Relaxed structures: Ni3Si

In Ni3Si, one Si atom in 8 was replaced by Cd or Pb. All runs used one cell of 32 atoms, in which the atoms and the lattice relaxed.

Ni3Si (Pm-3m), relaxed in r2SCAN+SOC (our DFT code):
{"group": "Pm-3m", "cell": {"a": 3.464}, "sites": [["Ni", "3c", 0, 0.5, 0.5], ["Si", "1a", 0, 0, 0]]}

Cd substituting for Si in Ni3Si (Pm-3m), 1 in 8, relaxed in r2SCAN (our DFT code):
{"group": "Pm-3m", "cell": {"a": 6.986}, "sites": [["Cd", "1a", 0, 0, 0], ["Ni", "12i", 0, 0.2594, 0.2594], ["Ni", "12j", 0.2526, 0.2526, 0.5], ["Si", "1b", 0.5, 0.5, 0.5], ["Si", "3c", 0, 0.5, 0.5], ["Si", "3d", 0, 0, 0.5]]}

Cd substituting for Si in Ni3Si (Pm-3m), 1 in 8, relaxed in PBEsol (our DFT code):
{"group": "Pm-3m", "cell": {"a": 6.976}, "sites": [["Cd", "1a", 0, 0, 0], ["Ni", "12i", 0, 0.259, 0.259], ["Ni", "12j", 0.2525, 0.2525, 0.5], ["Si", "1b", 0.5, 0.5, 0.5], ["Si", "3c", 0, 0.5, 0.5], ["Si", "3d", 0, 0, 0.5]]}

Cd substituting for Si in Ni3Si (Pm-3m), 1 in 8, relaxed in SG4 (VASP):
{"group": "Pm-3m", "cell": {"a": 6.982}, "sites": [["Cd", "1a", 0, 0, 0], ["Ni", "12i", 0, 0.2592, 0.2592], ["Ni", "12j", 0.2525, 0.2525, 0.5], ["Si", "1b", 0.5, 0.5, 0.5], ["Si", "3c", 0, 0.5, 0.5], ["Si", "3d", 0, 0, 0.5]]}

Cd substituting for Si in Ni3Si (Pm-3m), 1 in 8, relaxed in r2SCAN+SOC (our DFT code):
{"group": "Pm-3m", "cell": {"a": 6.986}, "sites": [["Cd", "1a", 0, 0, 0], ["Ni", "12i", 0, 0.2594, 0.2594], ["Ni", "12j", 0.2526, 0.2526, 0.5], ["Si", "1b", 0.5, 0.5, 0.5], ["Si", "3c", 0, 0.5, 0.5], ["Si", "3d", 0, 0, 0.5]]}

Cd substituting for Si in Ni3Si (Pm-3m), 1 in 8, relaxed in HSE06 (our DFT code):
{"group": "Pm-3m", "cell": {"a": 6.984}, "sites": [["Cd", "1a", 0, 0, 0], ["Ni", "12i", 0, 0.2603, 0.2603], ["Ni", "12j", 0.2529, 0.2529, 0.5], ["Si", "1b", 0.5, 0.5, 0.5], ["Si", "3c", 0, 0.5, 0.5], ["Si", "3d", 0, 0, 0.5]]}

Pb substituting for Si in Ni3Si (Pm-3m), 1 in 8, relaxed in r2SCAN (our DFT code):
{"group": "Pm-3m", "cell": {"a": 7.011}, "sites": [["Ni", "12i", 0, 0.2612, 0.2612], ["Ni", "12j", 0.2528, 0.2528, 0.5], ["Pb", "1a", 0, 0, 0], ["Si", "1b", 0.5, 0.5, 0.5], ["Si", "3c", 0, 0.5, 0.5], ["Si", "3d", 0, 0, 0.5]]}

Pb substituting for Si in Ni3Si (Pm-3m), 1 in 8, relaxed in PBEsol (our DFT code):
{"group": "Pm-3m", "cell": {"a": 7.001}, "sites": [["Ni", "12i", 0, 0.2608, 0.2608], ["Ni", "12j", 0.2527, 0.2527, 0.5], ["Pb", "1a", 0, 0, 0], ["Si", "1b", 0.5, 0.5, 0.5], ["Si", "3c", 0, 0.5, 0.5], ["Si", "3d", 0, 0, 0.5]]}

Pb substituting for Si in Ni3Si (Pm-3m), 1 in 8, relaxed in SG4 (VASP):
{"group": "Pm-3m", "cell": {"a": 7.004}, "sites": [["Ni", "12i", 0, 0.2607, 0.2607], ["Ni", "12j", 0.2527, 0.2527, 0.5], ["Pb", "1a", 0, 0, 0], ["Si", "1b", 0.5, 0.5, 0.5], ["Si", "3c", 0, 0.5, 0.5], ["Si", "3d", 0, 0, 0.5]]}

Pb substituting for Si in Ni3Si (Pm-3m), 1 in 8, relaxed in r2SCAN+SOC (our DFT code):
{"group": "Pm-3m", "cell": {"a": 7.009}, "sites": [["Ni", "12i", 0, 0.2611, 0.2611], ["Ni", "12j", 0.2528, 0.2528, 0.5], ["Pb", "1a", 0, 0, 0], ["Si", "1b", 0.5, 0.5, 0.5], ["Si", "3c", 0, 0.5, 0.5], ["Si", "3d", 0, 0, 0.5]]}

Pb substituting for Si in Ni3Si (Pm-3m), 1 in 8, relaxed in HSE06 (our DFT code):
{"group": "Pm-3m", "cell": {"a": 7.003}, "sites": [["Ni", "12i", 0, 0.2611, 0.2611], ["Ni", "12j", 0.2529, 0.2529, 0.5], ["Pb", "1a", 0, 0, 0], ["Si", "1b", 0.5, 0.5, 0.5], ["Si", "3c", 0, 0.5, 0.5], ["Si", "3d", 0, 0, 0.5]]}
